Relaxed structures: Ba4PtO6

In Ba4PtO6, one Pt atom in 4 was replaced by Fe or Nb. All runs used one cell of 44 atoms, in which the atoms and the lattice relaxed.

Fe substituting for Pt in Ba4PtO6 (R-3c), 1 in 4, spin-polarized, relaxed in r2SCAN:
{"group": "R-3", "cell": {"a": 10.221, "c": 25.42}, "sites": [["Ba", "6c", 0, 0, 0.1247], ["Ba", "6c", 0, 0, 0.3749], ["Ba", "18f", 0.0006, 0.631, 0.8749], ["Ba", "18f", 0.0019, 0.3698, 0.6253], ["Fe", "3a", 0, 0, 0], ["O", "18f", 0.0206, 0.8436, 0.2972], ["O", "18f", 0.0209, 0.1706, 0.0458], ["O", "18f", 0.0213, 0.8442, 0.7971], ["O", "18f", 0.0225, 0.1775, 0.5472], ["Pt", "3b", 0, 0, 0.5], ["Pt", "6c", 0, 0, 0.25]]}

Fe substituting for Pt in Ba4PtO6 (R-3c), 1 in 4, spin-polarized, relaxed in PBEsol:
{"group": "R-3", "cell": {"a": 10.114, "c": 25.15}, "sites": [["Ba", "6c", 0, 0, 0.1245], ["Ba", "6c", 0, 0, 0.3749], ["Ba", "18f", 0.0006, 0.6317, 0.8748], ["Ba", "18f", 0.0024, 0.3694, 0.6254], ["Fe", "3a", 0, 0, 0], ["O", "18f", 0.0201, 0.8423, 0.2974], ["O", "18f", 0.0208, 0.1711, 0.0459], ["O", "18f", 0.0208, 0.8431, 0.7973], ["O", "18f", 0.0221, 0.1782, 0.5474], ["Pt", "3b", 0, 0, 0.5], ["Pt", "6c", 0, 0, 0.25]]}

Fe substituting for Pt in Ba4PtO6 (R-3c), 1 in 4, spin-polarized, relaxed in r2SCAN+rVV10:
{"group": "R-3", "cell": {"a": 10.159, "c": 25.322}, "sites": [["Ba", "6c", 0, 0, 0.1247], ["Ba", "6c", 0, 0, 0.3749], ["Ba", "18f", 0.0005, 0.6323, 0.8749], ["Ba", "18f", 0.0019, 0.3687, 0.6253], ["Fe", "3a", 0, 0, 0], ["O", "18f", 0.0204, 0.8428, 0.2973], ["O", "18f", 0.0205, 0.1709, 0.0458], ["O", "18f", 0.021, 0.8434, 0.7972], ["O", "18f", 0.0221, 0.178, 0.5473], ["Pt", "3b", 0, 0, 0.5], ["Pt", "6c", 0, 0, 0.25]]}

Nb substituting for Pt in Ba4PtO6 (R-3c), 1 in 4, spin-polarized, relaxed in r2SCAN:
{"group": "R-3", "cell": {"a": 10.278, "c": 25.517}, "sites": [["Ba", "6c", 0, 0, 0.1287], ["Ba", "6c", 0, 0, 0.3751], ["Ba", "18f", 0.0003, 0.6307, 0.1251], ["Ba", "18f", 0.0073, 0.3707, 0.3759], ["Nb", "3a", 0, 0, 0], ["O", "18f", 0.0215, 0.1811, 0.2988], ["O", "18f", 0.0224, 0.8455, 0.5471], ["O", "18f", 0.0229, 0.1811, 0.7976], ["O", "18f", 0.0245, 0.8538, 0.0461], ["Pt", "3b", 0, 0, 0.5], ["Pt", "6c", 0, 0, 0.2509]]}

Nb substituting for Pt in Ba4PtO6 (R-3c), 1 in 4, spin-polarized, relaxed in PBEsol:
{"group": "R-3", "cell": {"a": 10.172, "c": 25.254}, "sites": [["Ba", "6c", 0, 0, 0.1286], ["Ba", "6c", 0, 0, 0.3755], ["Ba", "18f", 0.0013, 0.632, 0.1251], ["Ba", "18f", 0.0066, 0.3691, 0.3758], ["Nb", "3a", 0, 0, 0], ["O", "18f", 0.0208, 0.1803, 0.2985], ["O", "18f", 0.0222, 0.1802, 0.7971], ["O", "18f", 0.0226, 0.843, 0.5476], ["O", "18f", 0.0231, 0.8518, 0.0465], ["Pt", "3b", 0, 0, 0.5], ["Pt", "6c", 0, 0, 0.2509]]}

Nb substituting for Pt in Ba4PtO6 (R-3c), 1 in 4, spin-polarized, relaxed in r2SCAN+rVV10:
{"group": "R-3", "cell": {"a": 10.216, "c": 25.422}, "sites": [["Ba", "6c", 0, 0, 0.1287], ["Ba", "6c", 0, 0, 0.3751], ["Ba", "18f", 0.0003, 0.3684, 0.125], ["Ba", "18f", 0.0069, 0.6377, 0.3759], ["Nb", "3a", 0, 0, 0], ["O", "18f", 0.021, 0.8395, 0.2989], ["O", "18f", 0.0222, 0.1775, 0.5472], ["O", "18f", 0.0226, 0.841, 0.7977], ["O", "18f", 0.0242, 0.1714, 0.0462], ["Pt", "3b", 0, 0, 0.5], ["Pt", "6c", 0, 0, 0.2508]]}
